Crystal record: Sc2Al2GeSi (Imm2)

Sc2Al2GeSi was derived from La2Al2GeSi (Imm2; itself made from LaAlSi by substitution) by replacing La by Sc.

How was it computed?
Structure relaxed by PBEsol in the program VASP. Relaxed separately: the machine-learned potential PET-OMat-S.

Computing times, on virtual CPUs of a shared server
Method | k-points | One run
PBEsol (VASP) | 9×9×9 | 1.8 min on 2 CPUs
PET-OMat-S | n/a | under 1 s on 1 CPU
One run is the wall time to compute the 6-atom cell from scratch, at fixed geometry with those k-points, plus any analysis of its bands, orbitals and charges, which differs between methods.

The density of states is a broadened average over interpolated bands, and can be 20% or more from the value at the Fermi level itself.

Where are the atoms?
Orthorhombic, Imm2 (No. 44), with a = 3.852 Å, b = 3.877 Å, c = 14.756 Å
Al 2a (0, 0, 0.9556), 2b (1/2, 0, 0.2084)
Si 2a (0, 0, 0.7970)
Ge 2b (1/2, 0, 0.0486)
Sc 2b (0, 1/2, 0.1238), 2a (0, 0, 0.3666)

What does the calculation predict?
Property | Method and value
Formation energy (eV/atom) | PBEsol gives −0.449, PET-OMat-S gives −0.407
Volume per atom (Å³) | PBEsol gives 18.36, PET-OMat-S gives 18.99
Density of states at E_F (states/eV per atom) | PBEsol gives 0.24

It has no band gap in PBEsol, and the states at the Fermi level are mainly Sc d.

What is known of its stability?
At 0 K, PET-OMat-S finds it unstable, with imaginary vibration at the zone centre (down to 38i cm⁻¹).